Relaxed structures: Rb3NaRu2O8

In Rb3NaRu2O8, one O atom in 24 (2-fold site) was replaced by N, F or Cl. All runs used one cell of 42 atoms, in which the atoms and the lattice relaxed.

Rb3NaRu2O8 (P-3m1), spin-polarized, relaxed in PBEsol:
{"group": "P-3m1", "cell": {"a": 6.043, "c": 7.89}, "sites": [["Na", "1b", 0, 0, 0.5], ["O", "2d", "1/3", "2/3", 0.0045], ["O", "6i", 0.1768, 0.3537, 0.694], ["Rb", "1a", 0, 0, 0], ["Rb", "2d", "1/3", "2/3", 0.3465], ["Ru", "2d", "1/3", "2/3", 0.7834]]}

N substituting for O (2-fold site) in Rb3NaRu2O8 (P-3m1), 1 in 24, spin-polarized, relaxed in PBEsol:
{"group": "R3", "cell": {"a": 10.47, "c": 23.686}, "sites": [["N", "3a", 0, 0, 0.0029], ["Na", "9b", 0.0002, 0.6669, 0.4999], ["O", "3a", 0, 0, 0.3318], ["O", "3a", 0, 0, 0.6649], ["O", "9b", 0, 0.8415, 0.1022], ["O", "9b", 0.0003, 0.3333, 0.3344], ["O", "9b", 0.0004, 0.8438, 0.4352], ["O", "9b", 0.0004, 0.4898, 0.5645], ["O", "9b", 0.1564, 0.1561, 0.7684], ["O", "9b", 0.1566, 0.3336, 0.231], ["O", "9b", 0.1567, 0.3337, 0.5645], ["Rb", "3a", 0, 0, 0.2179], ["Rb", "3a", 0, 0, 0.551], ["Rb", "3a", 0, 0, 0.8834], ["Rb", "9b", 0, 0.3327, 0.1151], ["Rb", "9b", 0.0002, 0.6711, 0.0008], ["Ru", "3a", 0, 0, 0.0735], ["Ru", "3a", 0, 0, 0.4054], ["Ru", "3a", 0, 0, 0.7385], ["Ru", "9b", 0.0004, 0.3335, 0.2608]]}

F substituting for O (2-fold site) in Rb3NaRu2O8 (P-3m1), 1 in 24, spin-polarized, relaxed in PBEsol:
42
Lattice="6.0737 0.0641 7.8533 -3.02 5.3418 7.883 -3.0217 -5.2166 7.799" pbc="T T T"
Na 0.002 -0.04 3.891
O -1.608 -0.939 5.398
O 1.599 -0.933 5.402
O 0.005 1.824 5.482
O 0.039 -2.944 7.837
O 3.183 -1.496 7.824
Rb -0.046 -0.054 7.855
O -2.831 1.864 7.874
Ru 0.003 -3.391 9.523
Ru -2.998 1.804 9.611
Ru 3.024 1.814 9.589
O -1.445 -4.257 10.092
O 1.576 1.008 10.24
O 4.453 0.975 10.238
O -3.012 3.438 10.324
O -1.604 0.983 10.362
Rb 0.017 3.656 10.403
O -0.012 -1.868 10.462
Rb -3.036 -1.7 10.524
Rb 3.037 -1.706 10.524
Na 0.001 0.067 11.834
Rb 0.055 -3.455 12.967
Rb 2.985 1.82 13.026
Rb -3.004 1.758 13.114
O 1.383 4.379 13.139
O 1.651 -0.873 13.231
O 3.047 -3.353 13.337
O -4.55 -0.936 13.385
O -1.508 -0.924 13.447
O 0.009 1.913 13.455
Ru -3.032 -1.745 13.841
Ru 3.054 -1.686 13.971
Ru 0.009 3.613 13.982
F -3.073 -0.649 15.525
O -0.049 -3.243 15.651
O 3.015 -1.559 15.71
Rb 0.033 -0.03 15.708
Rb 3.021 5.274 15.728
O -1.574 1.092 18.001
O 1.621 1.035 18.062
O 0.013 -1.788 18.155
Na 0.027 0.123 19.606

Cl substituting for O (2-fold site) in Rb3NaRu2O8 (P-3m1), 1 in 24, spin-polarized, relaxed in PBEsol:
42
Lattice="6.1114 -0.0107 8.0296 -3.0142 5.2611 7.9912 -3.0237 -5.299 8.0125" pbc="T T T"
Na -0.067 0.005 3.933
O -1.682 -0.963 5.375
O -0.106 1.813 5.407
O 1.579 -0.93 5.736
O -2.788 -1.726 7.921
Rb -0.17 -0.055 8.012
O -2.954 1.7 8.019
Rb 5.954 0.032 8.079
Cl 0.768 3.121 8.125
Ru 0.028 -3.552 9.805
Ru -3.021 1.766 9.763
Ru 3.031 1.784 9.764
O -1.437 -4.37 10.413
O -0.02 -1.879 10.416
O 1.638 0.875 10.395
O -3.012 3.425 10.422
Rb -3.049 -1.803 10.544
O -1.615 0.965 10.508
O 4.381 0.993 10.658
Rb 3.055 -1.72 10.762
Rb -0.059 3.559 10.968
Na 0.035 0.003 11.938
O -1.636 -0.859 13.326
Rb 3.013 1.713 13.269
Rb -3.029 1.795 13.302
Rb 0.034 -3.555 13.406
O -0.004 1.891 13.509
O 3.036 -3.422 13.56
O 1.408 4.318 13.561
O -4.591 -0.888 13.738
O 1.591 -0.935 13.662
Ru -3.063 -1.77 13.813
Ru 3.06 -1.772 14.224
Ru 0.023 3.486 14.316
O 0.168 3.331 16.047
O 0.484 -3.758 16.106
Rb 0.032 0.173 16.059
O -2.796 1.616 16.062
O 0.097 -1.864 18.435
O 1.661 0.939 18.48
O -1.627 0.933 18.651
Na 0.034 -0.02 20.034
